Relaxed structures: Zn8S3Te5

One point defect at a time was put into Zn8S3Te5: Zn vacancy (site 7 of 8); Zn vacancy (site 8 of 8). The perfect cell has 32 atoms. Its lattice was held, and the atoms relaxed.

A neutral Zn vacancy (site 7 of 8) in Zn8S3Te5 (Pm), 32-atom cell, relaxed in r2SCAN:
31
Lattice="0 -8.2678 0 9.8456 0 -0.0104 -0.4873 4.1339 9.8444" pbc="T T T"
Zn 3.889 -6.228 0.55
Zn 3.889 -2.04 0.55
S 9.578 0 1.413
S 9.457 -4.134 1.548
Zn 8.338 -6.165 1.824
Zn 8.338 -2.103 1.824
Te 3.763 -4.134 2.16
Te 3.808 0 2.212
Zn 1.258 -4.134 3.1
Zn 1.326 0 3.103
S 6.992 -6.225 3.831
S 6.992 -2.042 3.831
Zn 5.746 -4.134 3.953
Zn 5.728 0 4.054
Te 1.144 -6.205 4.721
Te 1.144 -2.063 4.721
Zn 8.495 -1.978 5.605
Zn 8.495 1.978 5.605
Te 4.445 -4.134 6.291
Te 4.38 0 6.371
Zn 2.807 -2.112 6.807
Zn 2.807 2.112 6.807
Te 8.566 -4.134 7.157
Te 8.693 0 7.283
Zn 6.195 -4.134 8.201
Zn 6.265 0 8.151
S 1.77 -2.147 8.835
S 1.77 2.147 8.835
Zn 0.614 -4.134 9.157
Te 5.967 -2.057 9.746
Te 5.967 2.057 9.746

A neutral Zn vacancy (site 7 of 8) in Zn8S3Te5 (Pm), 32-atom cell, relaxed in PBEsol:
31
Lattice="0 -8.2045 0 9.7685 0 -0.0084 -0.4815 4.1022 9.7711" pbc="T T T"
Zn 3.85 -6.174 0.537
Zn 3.85 -2.031 0.537
S 9.499 0 1.396
S 9.395 -4.102 1.505
Zn 8.277 -6.118 1.816
Zn 8.277 -2.086 1.816
Te 3.735 -4.102 2.152
Te 3.781 0 2.185
Zn 1.244 -4.102 3.076
Zn 1.318 0 3.076
S 6.938 -6.178 3.804
S 6.938 -2.026 3.804
Zn 5.707 -4.102 3.929
Zn 5.682 0 4.019
Te 1.136 -6.158 4.69
Te 1.136 -2.046 4.69
Zn 8.426 -1.953 5.573
Zn 8.426 1.953 5.573
Te 4.411 -4.102 6.248
Te 4.348 0 6.32
Zn 2.787 -2.097 6.762
Zn 2.787 2.097 6.762
Te 8.508 -4.102 7.106
Te 8.668 0 7.257
Zn 6.152 -4.102 8.148
Zn 6.236 0 8.078
S 1.728 -2.106 8.768
S 1.728 2.106 8.768
Zn 0.611 -4.102 9.09
Te 5.919 -2.034 9.681
Te 5.919 2.034 9.681

A neutral Zn vacancy (site 8 of 8) in Zn8S3Te5 (Pm), 32-atom cell, spin-polarized, relaxed in r2SCAN:
31
Lattice="0 -8.2678 0 9.8456 0 -0.0104 -0.4873 4.1339 9.8444" pbc="T T T"
Zn 3.972 -6.201 0.597
Zn 3.876 -2.067 0.692
S 9.58 -4.145 1.433
S 9.58 0.011 1.433
Zn 8.239 -6.201 1.798
Zn 8.325 -2.067 1.816
Te 3.761 -4.174 2.236
Te 3.761 0.04 2.236
Zn 1.292 -4.208 3.187
Zn 1.292 0.074 3.187
S 7.076 -6.201 3.804
S 7.036 -2.067 3.842
Zn 5.82 -4.229 3.974
Zn 5.82 0.095 3.974
Te 1.155 -2.067 4.698
Te 0.898 -6.201 4.89
Zn 8.556 -2.067 5.645
Te 4.401 -4.157 6.318
Te 4.401 0.023 6.318
Zn 2.851 -2.067 6.754
Zn 2.781 2.067 6.763
Te 8.632 -4.271 7.086
Te 8.632 0.137 7.086
Zn 6.25 -4.198 8.149
Zn 6.25 0.064 8.149
S 1.753 -2.067 8.869
S 1.734 2.067 8.908
Zn 0.433 -4.112 9.17
Zn 0.433 -0.022 9.17
Te 6.005 -2.067 9.63
Te 5.938 2.067 9.776

A neutral Zn vacancy (site 8 of 8) in Zn8S3Te5 (Pm), 32-atom cell, spin-polarized, relaxed in PBEsol:
31
Lattice="0 -8.2045 0 9.7685 0 -0.0084 -0.4815 4.1022 9.7711" pbc="T T T"
Zn 3.951 -6.153 0.579
Zn 3.845 -2.051 0.688
S 9.506 -4.116 1.424
S 9.506 0.014 1.424
Zn 8.179 -6.153 1.787
Zn 8.273 -2.051 1.812
Te 3.735 -4.147 2.223
Te 3.735 0.045 2.223
Zn 1.285 -4.195 3.175
Zn 1.285 0.093 3.175
S 7.047 -6.153 3.801
S 6.979 -2.051 3.817
Zn 5.782 -4.196 3.943
Zn 5.782 0.093 3.943
Te 1.143 -2.051 4.669
Te 0.818 2.051 4.893
Zn 8.48 -2.051 5.622
Te 4.363 -4.13 6.262
Te 4.363 0.028 6.262
Zn 2.828 -2.051 6.708
Zn 2.738 2.051 6.698
Te 8.58 -4.27 7.014
Te 8.58 0.168 7.014
Zn 6.206 -4.175 8.077
Zn 6.206 0.073 8.077
S 1.735 -2.051 8.802
S 1.718 2.051 8.842
Zn 0.432 -4.084 9.102
Zn 0.432 -0.019 9.102
Te 5.973 -2.051 9.548
Te 5.898 2.051 9.713
